Relaxed structures: Cu2HgTiSSe3

Shear strain was applied to Cu2HgTiSSe3 between [001] and [010]. The strain is the decrease of the right angle between them, in hundredths of a radian. Indices refer to the conventional cell of the ordered crystal (Cm). On the tetragonal axes of the simpler crystal in which S and Se aren't told apart, [001] is of the type <111> and [010] is of the type <110>. Only the atoms relaxed in the strained cells.

Cu2HgTiSSe3 (Cm), relaxed in r2SCAN+SOC:
{"group": "Cm", "cell": {"a": 8.033, "b": 8.034, "c": 6.841, "beta": 125.48}, "sites": [["Cu", "4b", 0.4997, 0.263, 0.9987], ["Hg", "2a", 0.0087, 0.5, 0.5107], ["S", "2a", 0.405, 0.5, 0.7798], ["Se", "2a", 0.3725, 0, 0.7854], ["Se", "4b", 0.3682, 0.2712, 0.2412], ["Ti", "2a", 0.0027, 0, 0.5241]]}

Cu2HgTiSSe3 (Cm), relaxed in HISS+SOC:
{"group": "Cm", "cell": {"a": 8.034, "b": 8.045, "c": 6.861, "beta": 125.47}, "sites": [["Cu", "4b", 0.0006, 0.2366, 0.9994], ["Hg", "2a", 0.0057, 0.5, 0.5102], ["S", "2a", 0.3999, 0.5, 0.7692], ["Se", "2a", 0.3692, 0, 0.78], ["Se", "4b", 0.3729, 0.2712, 0.2489], ["Ti", "2a", 0.003, 0, 0.5236]]}

Cu2HgTiSSe3 (Cm), +1.5% shear strain between [001] and [010], relaxed in r2SCAN:
8
Lattice="2.2951 -4.0068 3.2841 2.3551 4.0417 3.2843 -6.8406 -0.0517 -0.0298" pbc="T T T"
S -1.066 0.01 0.611
Hg -1.063 -0.03 3.215
Cu 2.305 -2.097 3.283
Cu 2.33 2.135 3.289
Se -2.271 -2.205 4.131
Se 1.456 0.022 4.118
Se -2.241 2.174 4.127
Ti 1.383 -0.004 6.535

Cu2HgTiSSe3 (Cm), +1.5% shear strain between [001] and [010], relaxed in PBEsol:
8
Lattice="2.2664 -3.9546 3.2462 2.326 3.989 3.2462 -6.7959 -0.051 -0.0009" pbc="T T T"
S -1.04 0.015 0.611
Cu -4.513 -2.114 3.246
Hg -1.08 -0.029 3.178
Ti -0.911 3.943 3.228
Cu 2.296 2.105 3.251
Se -2.277 -2.179 4.114
Se 1.427 0.023 4.066
Se -2.258 2.144 4.112

Cu2HgTiSSe3 (Cm), +1.5% shear strain between [001] and [010], relaxed in r2SCAN+SOC:
8
Lattice="2.291 -3.9995 3.2778 2.351 4.0343 3.278 -6.8409 -0.0516 -0.0211" pbc="T T T"
S -1.066 0.01 0.619
Hg -1.067 -0.029 3.211
Cu 2.302 -2.094 3.276
Cu 2.325 2.131 3.283
Se -2.273 -2.194 4.128
Se 1.444 0.022 4.109
Se -2.244 2.164 4.124
Ti 1.374 -0.004 6.528

Cu2HgTiSSe3 (Cm), +1.5% shear strain between [001] and [010], relaxed in HISS+SOC:
8
Lattice="2.2944 -4.005 3.2768 2.3545 4.0399 3.2769 -6.8594 -0.0516 -0.0151" pbc="T T T"
S -1.119 0.002 0.652
Hg -1.061 -0.018 3.23
Cu 2.304 -2.106 3.273
Cu 2.332 2.131 3.274
Se -2.25 -2.191 4.098
Se 1.423 0.017 4.131
Se -2.223 2.171 4.099
Ti 1.366 0 6.527

Cu2HgTiSSe3 (Cm), +3% shear strain between [001] and [010], relaxed in r2SCAN:
8
Lattice="2.2651 -3.9894 3.284 2.3851 4.0592 3.2845 -6.8406 -0.1033 -0.0298" pbc="T T T"
S -1.065 0.019 0.611
Hg -1.064 -0.06 3.216
Cu -4.548 -2.182 3.25
Cu 2.342 2.154 3.291
Ti -0.88 3.98 3.251
Se -2.286 -2.221 4.132
Se 1.456 0.045 4.118
Se -2.225 2.16 4.125

Cu2HgTiSSe3 (Cm), +3% shear strain between [001] and [010], relaxed in PBEsol:
8
Lattice="2.2366 -3.9374 3.2462 2.3558 4.0062 3.2462 -6.7959 -0.102 -0.0009" pbc="T T T"
S -1.04 0.029 0.612
Cu -4.522 -2.144 3.243
Hg -1.082 -0.057 3.18
Ti -0.878 3.915 3.227
Cu 2.304 2.127 3.252
Se -2.288 -2.198 4.114
Se 1.426 0.047 4.066
Se -2.247 2.128 4.111

Cu2HgTiSSe3 (Cm), +3% shear strain between [001] and [010], relaxed in r2SCAN+SOC:
8
Lattice="2.2611 -3.982 3.2777 2.381 4.0517 3.278 -6.8409 -0.1031 -0.0211" pbc="T T T"
S -1.066 0.018 0.619
Hg -1.068 -0.057 3.211
Ti -0.885 3.973 3.25
Cu -4.552 -2.179 3.253
Cu 2.337 2.15 3.284
Se -2.287 -2.21 4.128
Se 1.444 0.044 4.109
Se -2.229 2.15 4.122

Cu2HgTiSSe3 (Cm), +3% shear strain between [001] and [010], relaxed in HISS+SOC:
8
Lattice="2.2643 -3.9876 3.2767 2.3846 4.0574 3.277 -6.8594 -0.1033 -0.0151" pbc="T T T"
S -1.118 0.004 0.652
Hg -1.063 -0.037 3.231
Cu -4.569 -2.198 3.255
Cu 2.346 2.143 3.277
Se -2.265 -2.201 4.099
Se 1.422 0.034 4.131
Se -2.208 2.162 4.099
Ti 1.368 0.001 6.526

Cu2HgTiSSe3 (Cm), +4.5% shear strain between [001] and [010], relaxed in r2SCAN:
8
Lattice="2.2352 -3.9719 3.2838 2.415 4.0766 3.2846 -6.8406 -0.155 -0.0298" pbc="T T T"
S -1.065 0.029 0.613
Cu -4.562 -2.214 3.247
Hg -1.066 -0.089 3.217
Cu 2.354 2.174 3.293
Ti -0.847 3.958 3.25
Se -2.3 -2.238 4.134
Se 1.454 0.068 4.118
Se -2.21 2.146 4.123

Cu2HgTiSSe3 (Cm), +4.5% shear strain between [001] and [010], relaxed in PBEsol:
8
Lattice="2.2068 -3.9201 3.2462 2.3855 4.0235 3.2462 -6.7959 -0.1529 -0.0009" pbc="T T T"
S -1.04 0.042 0.615
Cu -4.531 -2.175 3.241
Hg -1.084 -0.086 3.182
Ti -0.843 3.887 3.226
Cu 2.31 2.149 3.252
Se -2.298 -2.218 4.114
Se 1.425 0.07 4.066
Se -2.236 2.113 4.109

Cu2HgTiSSe3 (Cm), +4.5% shear strain between [001] and [010], relaxed in r2SCAN+SOC:
8
Lattice="2.2311 -3.9646 3.2776 2.411 4.0691 3.2781 -6.8409 -0.1547 -0.0211" pbc="T T T"
S -1.065 0.027 0.621
Hg -1.069 -0.086 3.213
Ti -0.852 3.951 3.249
Cu -4.565 -2.212 3.25
Cu 2.349 2.169 3.286
Se -2.302 -2.226 4.129
Se 1.442 0.067 4.11
Se -2.214 2.136 4.121

Cu2HgTiSSe3 (Cm), +4.5% shear strain between [001] and [010], relaxed in HISS+SOC:
8
Lattice="2.2343 -3.9702 3.2767 2.4146 4.0748 3.277 -6.8594 -0.1549 -0.0151" pbc="T T T"
S -1.118 0.007 0.652
Hg -1.064 -0.057 3.23
Ti -0.865 3.972 3.249
Cu -4.583 -2.237 3.253
Cu 2.36 2.155 3.279
Se -2.279 -2.212 4.099
Se 1.421 0.051 4.131
Se -2.192 2.152 4.098
